SrW2O6 (C2/m)

The starting structure is a calculated one from the Alexandria database (agm005709834).

We optimised the atoms and lattice with plane-wave HSE06 in our DFT code, keeping the symmetry. We then ran rMS-RPBEl (VASP) on the result. For comparison we relaxed it with r2SCAN (our DFT code) and the hybrid HISS+SOC (our DFT code).

Computing times, on virtual CPUs of a shared AMD EPYC server
Method | k-points | One run
HSE06 (our DFT code) | 5×5×4 | 39 s on 2 CPUs
r2SCAN (our DFT code) | 7×7×6 | 66 s on 1 CPU
rMS-RPBEl (VASP) | 7×7×6 | not given
r2SCAN (our DFT code, second run) | 7×7×6 | 37 s on 1 CPU
HISS+SOC (our DFT code) | 3×3×3 | 1.8 min on 2 CPUs
One run is the wall time to compute the 9-atom cell from scratch, at fixed geometry with those k-points, plus any analysis of its bands, orbitals and charges, which differs between methods. Semilocal runs correct the energies, forces and stresses of HSE06 (our DFT code) and HISS+SOC (our DFT code) for a coarse k-mesh, and a single run's time leaves them out.

HISS is a doubly range-separated hybrid on PBE, with exact exchange only at middle range. rMS-RPBEl is a regularised meta-GGA “made simple”, meant for molecules on metals. rMS-RPBEl typically makes a semiconductor's gap 0.8 eV too narrow.

The crystal is monoclinic (C2/m). Its primitive cell in POSCAR format:
SrW2O6
1.0
-2.5523 -4.3936 0.0037
5.0811 -0.006 0.0037
-0.2079 0.3617 5.6337
O Sr W
6 1 2
Direct
0.3671 0.3671 0.7265
0.6329 0.6329 0.2735
0.0048 0.3751 0.3118
0.9952 0.6249 0.6882
0.6249 0.9952 0.6882
0.3751 0.0048 0.3118
0 0 0
0.6444 0.3556 0.5
0.3556 0.6444 0.5

Property | Method and value
Band gap (eV) | HSE06 gives 2.57, r2SCAN gives 1.65, HISS+SOC gives 3.08, rMS-RPBEl gives 1.48
Formation energy (eV/atom) | HSE06 gives −2.380, r2SCAN gives −2.561
Volume per atom (Å³) | HSE06 gives 13.99, r2SCAN gives 14.01, HISS+SOC gives 13.83
Bulk modulus (GPa) | HISS+SOC gives 118
Shear modulus (GPa) | HISS+SOC gives 55
Debye temperature from elasticity (K) | HISS+SOC gives 379
Highest phonon at Γ (cm⁻¹) | HSE06 gives 797, r2SCAN gives 778, HISS+SOC gives 822

The machine-learned potential PET-OMat-S has no result, as it relaxes the parent to another structure.

At 0 K, HSE06 finds no imaginary vibration at the zone centre.